Relaxed structures: HfTa2Nb2C5

Biaxial strain was applied to HfTa2Nb2C5 in the (001) plane. Positive strain is tensile. Indices refer to the conventional cell of the ordered crystal (Cm). On the tetragonal axes of the simpler crystal in which Nb and Ta aren't told apart, (001) is of the type {110}. The atoms and the rest of the lattice relaxed, so that the only stress is the imposed one.

HfTa2Nb2C5 (Cm), -0.8% biaxial strain in the (001) plane, relaxed in PBEsol:
{"group": "Cm", "cell": {"a": 9.933, "b": 4.429, "c": 7.054, "beta": 134.55}, "sites": [["C", "2a", 0.102, 0, 0.4046], ["C", "2a", 0.1967, 0.5, 0.7968], ["C", "2a", 0.3017, 0, 0.2023], ["C", "2a", 0.4024, 0.5, 0.6001], ["C", "2a", 0.4971, 0, 0.996], ["Hf", "2a", 0.4995, 0.5, 0.0001], ["Nb", "2a", 0.1001, 0.5, 0.3985], ["Nb", "2a", 0.2995, 0.5, 0.2008], ["Ta", "2a", 0.2006, 0, 0.8005], ["Ta", "2a", 0.4005, 0, 0.6004]]}

HfTa2Nb2C5 (Cm), +0.8% biaxial strain in the (001) plane, relaxed in PBEsol:
{"group": "Cm", "cell": {"a": 9.971, "b": 4.501, "c": 7.089, "beta": 134.61}, "sites": [["C", "2a", 0.001, 0.5, 0.998], ["C", "2a", 0.0994, 0, 0.4012], ["C", "2a", 0.1973, 0.5, 0.7993], ["C", "2a", 0.3026, 0, 0.2051], ["C", "2a", 0.3998, 0.5, 0.5964], ["Hf", "2a", 0.4994, 0.5, 0.9989], ["Nb", "2a", 0.0992, 0.5, 0.3987], ["Nb", "2a", 0.2013, 0, 0.801], ["Ta", "2a", 0.3001, 0.5, 0.2009], ["Ta", "2a", 0.3998, 0, 0.6005]]}

HfTa2Nb2C5 (Cm), +1.6% biaxial strain in the (001) plane, relaxed in PBEsol:
{"group": "Cm", "cell": {"a": 9.932, "b": 4.536, "c": 7.096, "beta": 134.21}, "sites": [["C", "2a", 0.0009, 0.5, 0.9979], ["C", "2a", 0.0994, 0, 0.4013], ["C", "2a", 0.1971, 0.5, 0.7992], ["C", "2a", 0.3029, 0, 0.2054], ["C", "2a", 0.3998, 0.5, 0.5962], ["Hf", "2a", 0.4995, 0.5, 0.9989], ["Nb", "2a", 0.0995, 0.5, 0.3989], ["Nb", "2a", 0.2011, 0, 0.8005], ["Ta", "2a", 0.3002, 0.5, 0.2011], ["Ta", "2a", 0.3996, 0, 0.6004]]}

HfTa2Nb2C5 (Cm), +1.6% biaxial strain in the (001) plane, other dimensions held, relaxed in PBEsol:
{"group": "Cm", "cell": {"a": 10.011, "b": 4.536, "c": 7.133, "beta": 134.52}, "sites": [["C", "2a", 0.0032, 0.5, 0.0022], ["C", "2a", 0.0973, 0, 0.7945], ["C", "2a", 0.1982, 0.5, 0.5988], ["C", "2a", 0.3035, 0, 0.4038], ["C", "2a", 0.3978, 0.5, 0.2007], ["Hf", "2a", 0.0006, 0, 0.0011], ["Nb", "2a", 0.2006, 0, 0.6014], ["Nb", "2a", 0.4006, 0, 0.1994], ["Ta", "2a", 0.099, 0.5, 0.7988], ["Ta", "2a", 0.2992, 0.5, 0.3994]]}
